Relaxed structures: ZrTe

Biaxial strain was applied to ZrTe in the (001) plane. Positive strain is tensile. The atoms and the rest of the lattice relaxed, so that the only stress is the imposed one.

ZrTe (P4/nmm), relaxed in rVV10 (VASP):
{"group": "P4/nmm", "origin": 2, "cell": {"a": 3.815, "c": 7.269}, "sites": [["Te", "2c", 0.25, 0.25, 0.3018], ["Zr", "2c", 0.25, 0.25, 0.8761]]}

ZrTe (P4/nmm), relaxed in LDA (our DFT code):
{"group": "P4/nmm", "origin": 2, "cell": {"a": 3.728, "c": 6.722}, "sites": [["Te", "2c", 0.25, 0.25, 0.3123], ["Zr", "2c", 0.25, 0.25, 0.8644]]}

ZrTe (P4/nmm), relaxed in vdW-DF3-opt1 (Quantum ESPRESSO):
{"group": "P4/nmm", "origin": 2, "cell": {"a": 3.762, "c": 6.931}, "sites": [["Te", "2c", 0.25, 0.25, 0.308], ["Zr", "2c", 0.25, 0.25, 0.8695]]}

ZrTe (P4/nmm), relaxed in HSE06+D3(BJ) (VASP):
{"group": "P4/nmm", "origin": 2, "cell": {"a": 3.726, "c": 6.517}, "sites": [["Te", "2c", 0.25, 0.25, 0.3201], ["Zr", "2c", 0.25, 0.25, 0.8574]]}

ZrTe (P4/nmm), relaxed in optB88-vdW (CP2K):
{"group": "P4/nmm", "origin": 2, "cell": {"a": 3.814, "c": 7.269}, "sites": [["Te", "2c", 0.25, 0.25, 0.2993], ["Zr", "2c", 0.25, 0.25, 0.8763]]}

ZrTe (P4/nmm), -2.4% biaxial strain in the (001) plane, relaxed in r2SCAN+D3(BJ) (our DFT code):
{"group": "P4/nmm", "origin": 2, "cell": {"a": 3.686, "c": 7.174}, "sites": [["Te", "2c", 0.25, 0.25, 0.3039], ["Zr", "2c", 0.25, 0.25, 0.8751]]}

ZrTe (P4/nmm), -2.4% biaxial strain in the (001) plane, relaxed in rVV10 (VASP):
{"group": "P4/nmm", "origin": 2, "cell": {"a": 3.723, "c": 7.463}, "sites": [["Te", "2c", 0.25, 0.25, 0.3005], ["Zr", "2c", 0.25, 0.25, 0.8813]]}

ZrTe (P4/nmm), -2.4% biaxial strain in the (001) plane, relaxed in LDA (our DFT code):
{"group": "P4/nmm", "origin": 2, "cell": {"a": 3.638, "c": 6.901}, "sites": [["Te", "2c", 0.25, 0.25, 0.3113], ["Zr", "2c", 0.25, 0.25, 0.8712]]}

ZrTe (P4/nmm), -2.4% biaxial strain in the (001) plane, relaxed in vdW-DF3-opt1 (Quantum ESPRESSO):
{"group": "P4/nmm", "origin": 2, "cell": {"a": 3.672, "c": 7.096}, "sites": [["Te", "2c", 0.25, 0.25, 0.3074], ["Zr", "2c", 0.25, 0.25, 0.8747]]}

ZrTe (P4/nmm), -2.4% biaxial strain in the (001) plane, relaxed in HSE06+D3(BJ) (VASP):
{"group": "P4/nmm", "origin": 2, "cell": {"a": 3.636, "c": 6.642}, "sites": [["Te", "2c", 0.25, 0.25, 0.3216], ["Zr", "2c", 0.25, 0.25, 0.8617]]}

ZrTe (P4/nmm), -2.4% biaxial strain in the (001) plane, relaxed in optB88-vdW (CP2K):
{"group": "P4/nmm", "origin": 2, "cell": {"a": 3.722, "c": 7.489}, "sites": [["Te", "2c", 0.25, 0.25, 0.2974], ["Zr", "2c", 0.25, 0.25, 0.882]]}

ZrTe (P4/nmm), -1.2% biaxial strain in the (001) plane, relaxed in r2SCAN+D3(BJ) (our DFT code):
{"group": "P4/nmm", "origin": 2, "cell": {"a": 3.731, "c": 7.103}, "sites": [["Te", "2c", 0.25, 0.25, 0.3037], ["Zr", "2c", 0.25, 0.25, 0.873]]}

ZrTe (P4/nmm), -1.2% biaxial strain in the (001) plane, relaxed in rVV10 (VASP):
{"group": "P4/nmm", "origin": 2, "cell": {"a": 3.769, "c": 7.393}, "sites": [["Te", "2c", 0.25, 0.25, 0.3002], ["Zr", "2c", 0.25, 0.25, 0.8797]]}

ZrTe (P4/nmm), -1.2% biaxial strain in the (001) plane, relaxed in LDA (our DFT code):
{"group": "P4/nmm", "origin": 2, "cell": {"a": 3.683, "c": 6.823}, "sites": [["Te", "2c", 0.25, 0.25, 0.3114], ["Zr", "2c", 0.25, 0.25, 0.8684]]}

ZrTe (P4/nmm), -1.2% biaxial strain in the (001) plane, relaxed in vdW-DF3-opt1 (Quantum ESPRESSO):
{"group": "P4/nmm", "origin": 2, "cell": {"a": 3.717, "c": 7.014}, "sites": [["Te", "2c", 0.25, 0.25, 0.3076], ["Zr", "2c", 0.25, 0.25, 0.8722]]}

ZrTe (P4/nmm), -1.2% biaxial strain in the (001) plane, relaxed in HSE06+D3(BJ) (VASP):
{"group": "P4/nmm", "origin": 2, "cell": {"a": 3.68, "c": 6.578}, "sites": [["Te", "2c", 0.25, 0.25, 0.321], ["Zr", "2c", 0.25, 0.25, 0.8598]]}

ZrTe (P4/nmm), -1.2% biaxial strain in the (001) plane, relaxed in optB88-vdW (CP2K):
{"group": "P4/nmm", "origin": 2, "cell": {"a": 3.768, "c": 7.409}, "sites": [["Te", "2c", 0.25, 0.25, 0.2973], ["Zr", "2c", 0.25, 0.25, 0.8802]]}

ZrTe (P4/nmm), +1.2% biaxial strain in the (001) plane, relaxed in r2SCAN+D3(BJ) (our DFT code):
{"group": "P4/nmm", "origin": 2, "cell": {"a": 3.821, "c": 6.97}, "sites": [["Te", "2c", 0.25, 0.25, 0.3023], ["Zr", "2c", 0.25, 0.25, 0.8687]]}

ZrTe (P4/nmm), +1.2% biaxial strain in the (001) plane, relaxed in rVV10 (VASP):
{"group": "P4/nmm", "origin": 2, "cell": {"a": 3.861, "c": 7.2}, "sites": [["Te", "2c", 0.25, 0.25, 0.3014], ["Zr", "2c", 0.25, 0.25, 0.8741]]}

ZrTe (P4/nmm), +1.2% biaxial strain in the (001) plane, relaxed in LDA (our DFT code):
{"group": "P4/nmm", "origin": 2, "cell": {"a": 3.772, "c": 6.623}, "sites": [["Te", "2c", 0.25, 0.25, 0.3131], ["Zr", "2c", 0.25, 0.25, 0.8607]]}

ZrTe (P4/nmm), +1.2% biaxial strain in the (001) plane, relaxed in vdW-DF3-opt1 (Quantum ESPRESSO):
{"group": "P4/nmm", "origin": 2, "cell": {"a": 3.807, "c": 6.848}, "sites": [["Te", "2c", 0.25, 0.25, 0.3086], ["Zr", "2c", 0.25, 0.25, 0.8667]]}

ZrTe (P4/nmm), +1.2% biaxial strain in the (001) plane, relaxed in HSE06+D3(BJ) (VASP):
{"group": "P4/nmm", "origin": 2, "cell": {"a": 3.77, "c": 6.469}, "sites": [["Te", "2c", 0.25, 0.25, 0.3196], ["Zr", "2c", 0.25, 0.25, 0.8552]]}

ZrTe (P4/nmm), +1.2% biaxial strain in the (001) plane, relaxed in optB88-vdW (CP2K):
{"group": "P4/nmm", "origin": 2, "cell": {"a": 3.859, "c": 7.192}, "sites": [["Te", "2c", 0.25, 0.25, 0.2991], ["Zr", "2c", 0.25, 0.25, 0.874]]}

ZrTe (P4/nmm), +2.4% biaxial strain in the (001) plane, relaxed in r2SCAN+D3(BJ) (our DFT code) (doubtful):
{"group": "P4/nmm", "origin": 2, "cell": {"a": 3.867, "c": 6.878}, "sites": [["Te", "2c", 0.25, 0.25, 0.3028], ["Zr", "2c", 0.25, 0.25, 0.8655]]}

ZrTe (P4/nmm), +2.4% biaxial strain in the (001) plane, relaxed in rVV10 (VASP):
{"group": "P4/nmm", "origin": 2, "cell": {"a": 3.907, "c": 7.133}, "sites": [["Te", "2c", 0.25, 0.25, 0.3011], ["Zr", "2c", 0.25, 0.25, 0.8721]]}

ZrTe (P4/nmm), +2.4% biaxial strain in the (001) plane, relaxed in LDA (our DFT code):
{"group": "P4/nmm", "origin": 2, "cell": {"a": 3.817, "c": 6.516}, "sites": [["Te", "2c", 0.25, 0.25, 0.3142], ["Zr", "2c", 0.25, 0.25, 0.8565]]}

ZrTe (P4/nmm), +2.4% biaxial strain in the (001) plane, relaxed in vdW-DF3-opt1 (Quantum ESPRESSO):
{"group": "P4/nmm", "origin": 2, "cell": {"a": 3.853, "c": 6.731}, "sites": [["Te", "2c", 0.25, 0.25, 0.3088], ["Zr", "2c", 0.25, 0.25, 0.8626]]}

ZrTe (P4/nmm), +2.4% biaxial strain in the (001) plane, relaxed in HSE06+D3(BJ) (VASP):
{"group": "P4/nmm", "origin": 2, "cell": {"a": 3.815, "c": 6.367}, "sites": [["Te", "2c", 0.25, 0.25, 0.3207], ["Zr", "2c", 0.25, 0.25, 0.8512]]}

ZrTe (P4/nmm), +2.4% biaxial strain in the (001) plane, relaxed in optB88-vdW (CP2K):
{"group": "P4/nmm", "origin": 2, "cell": {"a": 3.905, "c": 7.113}, "sites": [["Te", "2c", 0.25, 0.25, 0.2993], ["Zr", "2c", 0.25, 0.25, 0.8716]]}

ZrTe (P4/nmm), +2.4% biaxial strain in the (001) plane, other dimensions held, relaxed in r2SCAN+D3(BJ) (our DFT code):
{"group": "P4/nmm", "origin": 2, "cell": {"a": 3.867, "c": 7.043}, "sites": [["Te", "2c", 0.25, 0.25, 0.2977], ["Zr", "2c", 0.25, 0.25, 0.8696]]}

ZrTe (P4/nmm), +2.4% biaxial strain in the (001) plane, other dimensions held, relaxed in rVV10 (VASP):
{"group": "P4/nmm", "origin": 2, "cell": {"a": 3.907, "c": 7.269}, "sites": [["Te", "2c", 0.25, 0.25, 0.297], ["Zr", "2c", 0.25, 0.25, 0.8751]]}

ZrTe (P4/nmm), +2.4% biaxial strain in the (001) plane, other dimensions held, relaxed in LDA (our DFT code):
{"group": "P4/nmm", "origin": 2, "cell": {"a": 3.817, "c": 6.73}, "sites": [["Te", "2c", 0.25, 0.25, 0.3068], ["Zr", "2c", 0.25, 0.25, 0.8635]]}

ZrTe (P4/nmm), +2.4% biaxial strain in the (001) plane, other dimensions held, relaxed in vdW-DF3-opt1 (Quantum ESPRESSO):
{"group": "P4/nmm", "origin": 2, "cell": {"a": 3.853, "c": 6.932}, "sites": [["Te", "2c", 0.25, 0.25, 0.303], ["Zr", "2c", 0.25, 0.25, 0.8682]]}

ZrTe (P4/nmm), +2.4% biaxial strain in the (001) plane, other dimensions held, relaxed in HSE06+D3(BJ) (VASP):
{"group": "P4/nmm", "origin": 2, "cell": {"a": 3.815, "c": 6.495}, "sites": [["Te", "2c", 0.25, 0.25, 0.3163], ["Zr", "2c", 0.25, 0.25, 0.8546]]}

ZrTe (P4/nmm), +2.4% biaxial strain in the (001) plane, other dimensions held, relaxed in optB88-vdW (CP2K):
{"group": "P4/nmm", "origin": 2, "cell": {"a": 3.905, "c": 7.269}, "sites": [["Te", "2c", 0.25, 0.25, 0.2944], ["Zr", "2c", 0.25, 0.25, 0.8751]]}
